Relaxed structures: Sc2Te3

In Sc2Te3, one Sc atom in 16 (site 2 of 5) was replaced by Y, Zr or Hf. All runs used one cell of 40 atoms, in which the atoms and the lattice relaxed.

Y substituting for Sc (site 2 of 5) in Sc2Te3 (P-1), 1 in 16, relaxed in r2SCAN:
{"group": "P-1", "cell": {"a": 7.211, "b": 12.508, "c": 14.465, "alpha": 73.26, "beta": 80.34, "gamma": 90.0}, "sites": [["Sc", "1a", 0, 0, 0], ["Sc", "1b", 0, 0, 0.5], ["Sc", "1e", 0.5, 0.5, 0], ["Sc", "2i", 0.0002, 0.3357, 0.9987], ["Sc", "2i", 0.0013, 0.6717, 0.4917], ["Sc", "2i", 0.0857, 0.4162, 0.2446], ["Sc", "2i", 0.4148, 0.0793, 0.7547], ["Sc", "2i", 0.4957, 0.8328, 0.5083], ["Sc", "2i", 0.4998, 0.8351, 0.0013], ["Te", "2i", 0.1109, 0.4627, 0.6267], ["Te", "2i", 0.1174, 0.7904, 0.624], ["Te", "2i", 0.1344, 0.1214, 0.624], ["Te", "2i", 0.207, 0.5427, 0.8747], ["Te", "2i", 0.2086, 0.2061, 0.8759], ["Te", "2i", 0.2088, 0.8743, 0.8779], ["Te", "2i", 0.2914, 0.293, 0.1216], ["Te", "2i", 0.2916, 0.6237, 0.1236], ["Te", "2i", 0.2931, 0.9593, 0.125], ["Te", "2i", 0.3661, 0.3707, 0.3729], ["Te", "2i", 0.3738, 0.0372, 0.3758], ["Te", "2i", 0.377, 0.7177, 0.3731], ["Y", "1h", 0.5, 0.5, 0.5]]}

Y substituting for Sc (site 2 of 5) in Sc2Te3 (P-1), 1 in 16, relaxed in PBEsol:
{"group": "P-1", "cell": {"a": 7.047, "b": 12.266, "c": 14.221, "alpha": 73.3, "beta": 80.31, "gamma": 89.99}, "sites": [["Sc", "1a", 0, 0, 0], ["Sc", "1b", 0, 0, 0.5], ["Sc", "1e", 0.5, 0.5, 0], ["Sc", "2i", 0.0001, 0.3297, 0.5043], ["Sc", "2i", 0.0004, 0.3367, 0.9986], ["Sc", "2i", 0.0869, 0.4169, 0.2427], ["Sc", "2i", 0.4129, 0.0787, 0.7565], ["Sc", "2i", 0.4966, 0.8339, 0.5045], ["Sc", "2i", 0.4995, 0.8361, 0.0013], ["Te", "2i", 0.1093, 0.4581, 0.63], ["Te", "2i", 0.1194, 0.7915, 0.6273], ["Te", "2i", 0.1274, 0.1215, 0.6271], ["Te", "2i", 0.2067, 0.8721, 0.8754], ["Te", "2i", 0.2069, 0.2098, 0.8733], ["Te", "2i", 0.2144, 0.5439, 0.8716], ["Te", "2i", 0.2859, 0.9585, 0.1282], ["Te", "2i", 0.2933, 0.2892, 0.1241], ["Te", "2i", 0.2935, 0.6257, 0.1263], ["Te", "2i", 0.3735, 0.3704, 0.3695], ["Te", "2i", 0.374, 0.7168, 0.3699], ["Te", "2i", 0.3746, 0.0414, 0.3726], ["Y", "1h", 0.5, 0.5, 0.5]]}

Zr substituting for Sc (site 2 of 5) in Sc2Te3 (P-1), 1 in 16, relaxed in r2SCAN:
{"group": "P-1", "cell": {"a": 7.16, "b": 12.418, "c": 14.428, "alpha": 73.32, "beta": 80.35, "gamma": 90.0}, "sites": [["Sc", "1a", 0, 0, 0], ["Sc", "1b", 0, 0, 0.5], ["Sc", "1e", 0.5, 0.5, 0], ["Sc", "2i", 0.0006, 0.3355, 0.9996], ["Sc", "2i", 0.002, 0.6697, 0.493], ["Sc", "2i", 0.0846, 0.4176, 0.2429], ["Sc", "2i", 0.413, 0.08, 0.7558], ["Sc", "2i", 0.497, 0.8315, 0.5074], ["Sc", "2i", 0.4997, 0.8361, 0.0004], ["Te", "2i", 0.117, 0.7896, 0.6247], ["Te", "2i", 0.1261, 0.4616, 0.625], ["Te", "2i", 0.1311, 0.1233, 0.6244], ["Te", "2i", 0.208, 0.8741, 0.8762], ["Te", "2i", 0.2085, 0.2079, 0.8758], ["Te", "2i", 0.2099, 0.5425, 0.8736], ["Te", "2i", 0.2907, 0.9577, 0.1267], ["Te", "2i", 0.2909, 0.625, 0.1244], ["Te", "2i", 0.2925, 0.2918, 0.1238], ["Te", "2i", 0.3707, 0.3785, 0.3746], ["Te", "2i", 0.3753, 0.0374, 0.3752], ["Te", "2i", 0.3821, 0.7087, 0.3749], ["Zr", "1h", 0.5, 0.5, 0.5]]}

Zr substituting for Sc (site 2 of 5) in Sc2Te3 (P-1), 1 in 16, relaxed in PBEsol:
{"group": "P-1", "cell": {"a": 7.003, "b": 12.184, "c": 14.172, "alpha": 73.34, "beta": 80.3, "gamma": 89.99}, "sites": [["Sc", "1a", 0, 0, 0], ["Sc", "1b", 0, 0, 0.5], ["Sc", "1e", 0.5, 0.5, 0], ["Sc", "2i", 0.0006, 0.3373, 0.9995], ["Sc", "2i", 0.001, 0.6684, 0.4963], ["Sc", "2i", 0.0865, 0.4182, 0.241], ["Sc", "2i", 0.4112, 0.0792, 0.7579], ["Sc", "2i", 0.4981, 0.8325, 0.504], ["Sc", "2i", 0.4996, 0.8377, 0.0006], ["Te", "2i", 0.119, 0.7905, 0.6278], ["Te", "2i", 0.1243, 0.1233, 0.6276], ["Te", "2i", 0.125, 0.4578, 0.6283], ["Te", "2i", 0.2059, 0.8717, 0.874], ["Te", "2i", 0.2065, 0.2117, 0.8731], ["Te", "2i", 0.2178, 0.5437, 0.8699], ["Te", "2i", 0.2828, 0.9567, 0.1303], ["Te", "2i", 0.293, 0.6272, 0.1271], ["Te", "2i", 0.2946, 0.2879, 0.1261], ["Te", "2i", 0.3762, 0.0414, 0.3722], ["Te", "2i", 0.3773, 0.3785, 0.3714], ["Te", "2i", 0.38, 0.7081, 0.3717], ["Zr", "1h", 0.5, 0.5, 0.5]]}

Hf substituting for Sc (site 2 of 5) in Sc2Te3 (P-1), 1 in 16, relaxed in r2SCAN:
{"group": "P-1", "cell": {"a": 7.156, "b": 12.413, "c": 14.416, "alpha": 73.32, "beta": 80.35, "gamma": 89.99}, "sites": [["Hf", "1h", 0.5, 0.5, 0.5], ["Sc", "1a", 0, 0, 0], ["Sc", "1b", 0, 0, 0.5], ["Sc", "1e", 0.5, 0.5, 0], ["Sc", "2i", 0.0006, 0.3356, 0.9999], ["Sc", "2i", 0.0023, 0.6704, 0.4928], ["Sc", "2i", 0.0848, 0.4183, 0.2422], ["Sc", "2i", 0.4117, 0.08, 0.7569], ["Sc", "2i", 0.497, 0.8321, 0.5076], ["Sc", "2i", 0.4998, 0.8361, 0.0002], ["Te", "2i", 0.1164, 0.7895, 0.6249], ["Te", "2i", 0.1292, 0.4622, 0.6239], ["Te", "2i", 0.131, 0.1232, 0.6246], ["Te", "2i", 0.208, 0.874, 0.876], ["Te", "2i", 0.2082, 0.2083, 0.8758], ["Te", "2i", 0.2104, 0.5424, 0.8733], ["Te", "2i", 0.2904, 0.9574, 0.127], ["Te", "2i", 0.2908, 0.6253, 0.1245], ["Te", "2i", 0.2925, 0.2917, 0.1243], ["Te", "2i", 0.3714, 0.3796, 0.3755], ["Te", "2i", 0.3753, 0.0371, 0.375], ["Te", "2i", 0.3834, 0.7072, 0.3759]]}

Hf substituting for Sc (site 2 of 5) in Sc2Te3 (P-1), 1 in 16, relaxed in PBEsol:
{"group": "P-1", "cell": {"a": 7.009, "b": 12.184, "c": 14.159, "alpha": 73.33, "beta": 80.31, "gamma": 89.99}, "sites": [["Hf", "1h", 0.5, 0.5, 0.5], ["Sc", "1a", 0, 0, 0], ["Sc", "1b", 0, 0, 0.5], ["Sc", "1e", 0.5, 0.5, 0], ["Sc", "2i", 0.0006, 0.3374, 0.9997], ["Sc", "2i", 0.0013, 0.6692, 0.496], ["Sc", "2i", 0.0864, 0.4187, 0.2409], ["Sc", "2i", 0.4107, 0.0794, 0.7584], ["Sc", "2i", 0.4981, 0.8331, 0.5043], ["Sc", "2i", 0.4998, 0.8378, 0.0003], ["Te", "2i", 0.1188, 0.7905, 0.6279], ["Te", "2i", 0.1246, 0.1231, 0.6277], ["Te", "2i", 0.1276, 0.4584, 0.6272], ["Te", "2i", 0.206, 0.8718, 0.8738], ["Te", "2i", 0.2063, 0.2119, 0.8734], ["Te", "2i", 0.2179, 0.5436, 0.8698], ["Te", "2i", 0.2828, 0.9564, 0.1305], ["Te", "2i", 0.2929, 0.6273, 0.127], ["Te", "2i", 0.2945, 0.288, 0.1265], ["Te", "2i", 0.3759, 0.0411, 0.372], ["Te", "2i", 0.3774, 0.3793, 0.3722], ["Te", "2i", 0.381, 0.7071, 0.3726]]}
